Relaxed structures: MgTe

In strained MgTe, one Te atom in 16 was replaced by As or Bi. All runs used one cell of 32 atoms, in which the atoms and the lattice normal to the strained plane relaxed.

MgTe (Imm2), under +0.5% of biaxial strain in the (110) plane, relaxed in PBEsol (VASP):
{"group": "Imm2", "cell": {"a": 4.532, "b": 4.577, "c": 6.473}, "sites": [["Mg", "2a", 0, 0, 0.9991], ["Te", "2b", 0, 0.5, 0.7509]]}

MgTe (Imm2), under +0.5% of biaxial strain in the (110) plane, relaxed in SCAN (VASP):
{"group": "Imm2", "cell": {"a": 4.547, "b": 4.577, "c": 6.473}, "sites": [["Mg", "2a", 0, 0, 0.9994], ["Te", "2b", 0, 0.5, 0.7506]]}

As substituting for Te in MgTe (Imm2), under +0.5% of biaxial strain in the (110) plane, 1 in 16, spin-polarized, relaxed in PBEsol (VASP):
{"group": "Fmm2", "cell": {"a": 17.895, "b": 18.308, "c": 12.945}, "sites": [["As", "4a", 0, 0, 0.7553], ["Mg", "8c", 0, 0.1175, 0.8644], ["Mg", "8c", 0, 0.1255, 0.374], ["Mg", "8d", 0.1145, 0, 0.6316], ["Mg", "8d", 0.126, 0, 0.1225], ["Mg", "16e", 0.1242, 0.2499, 0.6234], ["Mg", "16e", 0.2499, 0.1245, 0.8745], ["Te", "4a", 0, 0, 0.2508], ["Te", "8b", 0.25, 0.25, 0.2511], ["Te", "8c", 0, 0.2491, 0.7522], ["Te", "8d", 0.2473, 0, 0.7501], ["Te", "16e", 0.1236, 0.1249, 0.9997], ["Te", "16e", 0.1246, 0.1235, 0.5029]]}

As substituting for Te in MgTe (Imm2), under +0.5% of biaxial strain in the (110) plane, 1 in 16, spin-polarized, relaxed in SCAN (VASP):
{"group": "Fmm2", "cell": {"a": 17.917, "b": 18.308, "c": 12.945}, "sites": [["As", "4a", 0, 0, 0.7624], ["Mg", "8c", 0, 0.119, 0.8718], ["Mg", "8c", 0, 0.1266, 0.3705], ["Mg", "8d", 0.111, 0, 0.6228], ["Mg", "8d", 0.1288, 0, 0.1254], ["Mg", "16e", 0.1245, 0.249, 0.624], ["Mg", "16e", 0.2488, 0.1244, 0.8745], ["Te", "4a", 0, 0, 0.2493], ["Te", "8b", 0.25, 0.25, 0.2515], ["Te", "8c", 0, 0.247, 0.7516], ["Te", "8d", 0.2408, 0, 0.7493], ["Te", "16e", 0.1241, 0.1242, 0.4994], ["Te", "16e", 0.1247, 0.1251, 0.0027]]}

Bi substituting for Te in MgTe (Imm2), under +0.5% of biaxial strain in the (110) plane, 1 in 16, spin-polarized, relaxed in PBEsol (VASP):
{"group": "Fmm2", "cell": {"a": 18.183, "b": 18.308, "c": 12.945}, "sites": [["Bi", "4a", 0, 0, 0.7536], ["Mg", "8c", 0, 0.124, 0.3749], ["Mg", "8c", 0, 0.1286, 0.8764], ["Mg", "8d", 0.1245, 0, 0.1241], ["Mg", "8d", 0.1265, 0, 0.6221], ["Mg", "16e", 0.1253, 0.2496, 0.6253], ["Mg", "16e", 0.2495, 0.125, 0.8741], ["Te", "4a", 0, 0, 0.2499], ["Te", "8b", 0.25, 0.25, 0.2506], ["Te", "8c", 0, 0.2479, 0.2497], ["Te", "8d", 0.2495, 0, 0.2503], ["Te", "16e", 0.1253, 0.1256, 0.4993], ["Te", "16e", 0.1257, 0.1255, 0.0014]]}

Bi substituting for Te in MgTe (Imm2), under +0.5% of biaxial strain in the (110) plane, 1 in 16, spin-polarized, relaxed in SCAN (VASP):
{"group": "Fmm2", "cell": {"a": 18.237, "b": 18.308, "c": 12.945}, "sites": [["Bi", "4a", 0, 0, 0.754], ["Mg", "8c", 0, 0.1237, 0.3753], ["Mg", "8c", 0, 0.1294, 0.8759], ["Mg", "8d", 0.1244, 0, 0.1239], ["Mg", "8d", 0.1271, 0, 0.6222], ["Mg", "16e", 0.1253, 0.2498, 0.6255], ["Mg", "16e", 0.2496, 0.1251, 0.8744], ["Te", "4a", 0, 0, 0.2497], ["Te", "8b", 0.25, 0.25, 0.2504], ["Te", "8c", 0, 0.2472, 0.2494], ["Te", "8d", 0.2492, 0, 0.2503], ["Te", "16e", 0.1253, 0.1256, 0.4996], ["Te", "16e", 0.1256, 0.1255, 0.0009]]}
